Relaxed structures: ZrTiSi2

The amount of Zn in strained ZrTiSi2 was varied, by putting it in place of one Si atom (next to 2 Si, 4 Ti and 3 Zr) in cells of 32, 16 and 8 atoms. In each cell the atoms and the lattice normal to the strained plane relaxed.

ZrTiSi2 (P21/m), under +1% of biaxial strain in the (100) plane (on the ordered crystal's own axes), relaxed in PBE (VASP):
{"group": "P2_1/m", "cell": {"a": 5.156, "b": 3.761, "c": 6.879, "beta": 91.2}, "sites": [["Si", "2e", 0.1506, 0.25, 0.4648], ["Si", "2e", 0.3625, 0.25, 0.9514], ["Ti", "2e", 0.3727, 0.75, 0.6779], ["Zr", "2e", 0.1304, 0.75, 0.18]]}

Zn substituting for Si (next to 2 Si, 4 Ti and 3 Zr) in ZrTiSi2 (P21/m), under +1% of biaxial strain in the (100) plane (on the ordered crystal's own axes), 6.25% Zn, relaxed in PBE (VASP):
32
Lattice="0 -6.7688 -5.1698 0 -6.9897 5.1778 -7.5212 -0.1104 5.1738" pbc="T T T"
Si -0.943 -6.509 -1.868
Si -0.939 -10.066 -0.766
Si -0.942 -3.186 -0.77
Zr -2.795 -8.081 -0.662
Zr -0.941 -12.534 0.685
Zr -4.701 -5.661 0.68
Zr -0.94 -5.655 0.681
Si -2.836 -10.562 0.761
Si -2.823 -3.694 0.777
Ti -0.936 -9.139 1.939
Si -6.579 -7.256 1.89
Si -2.823 -7.256 1.89
Ti -0.944 -2.26 1.935
Ti -4.701 -2.218 1.876
Si -2.815 -0.372 1.879
Ti -4.701 -9.131 1.982
Ti -6.577 -11.616 3.249
Ti -2.825 -11.616 3.249
Ti -6.631 -4.76 3.227
Ti -2.771 -4.76 3.227
Si -4.701 -13.518 3.315
Si -4.701 -6.574 3.317
Si -0.937 -6.62 3.306
Si -4.701 -10.185 4.403
Zn -4.701 -3.309 4.37
Zr -6.57 -8.213 4.505
Zr -2.831 -8.213 4.505
Zr -6.607 -1.312 4.508
Zr -4.701 -5.788 5.876
Si -6.566 -3.793 5.931
Si -6.578 -10.683 5.955
Si -6.586 -7.361 7.057

Zn substituting for Si (next to 2 Si, 4 Ti and 3 Zr) in ZrTiSi2 (P21/m), under +1% of biaxial strain in the (100) plane (on the ordered crystal's own axes), 12.5% Zn, relaxed in PBE (VASP):
16
Lattice="3.7606 0.1121 -5.1922 3.7606 -0.1121 5.1922 3.7606 -6.8792 0.0063" pbc="T T T"
Zr 6.581 -5.569 -4.474
Si 4.714 -0.264 -3.295
Ti 4.749 -4.651 -1.958
Ti 8.413 -4.651 -1.958
Si 6.581 -6.545 -1.867
Zn 2.82 -3.203 -0.806
Si 6.581 -3.198 -0.765
Zr 4.735 -1.202 -0.666
Zr 6.581 -5.657 0.684
Si 4.685 -3.681 0.757
Si 8.477 -3.681 0.757
Ti 6.581 -2.225 1.879
Si 4.687 -0.376 1.897
Ti 2.82 -2.255 2
Si 6.581 -6.562 3.338
Zr 4.666 -1.314 4.526

Zn substituting for Si (next to 2 Si, 4 Ti and 3 Zr) in ZrTiSi2 (P21/m), under +1% of biaxial strain in the (100) plane (on the ordered crystal's own axes), 25% Zn, relaxed in PBE (VASP):
8
Lattice="-3.7606 0 0 0 0.1121 -5.2312 0 -6.8792 0.0062" pbc="T T T"
Zr -0.94 -5.566 -4.514
Si -2.82 -3.56 -4.478
Ti -0.94 -2.124 -3.271
Si -2.82 -0.267 -3.311
Ti -2.82 -4.665 -2
Si -0.94 -6.489 -1.868
Zn -0.94 -3.215 -0.79
Zr -2.82 -1.183 -0.668
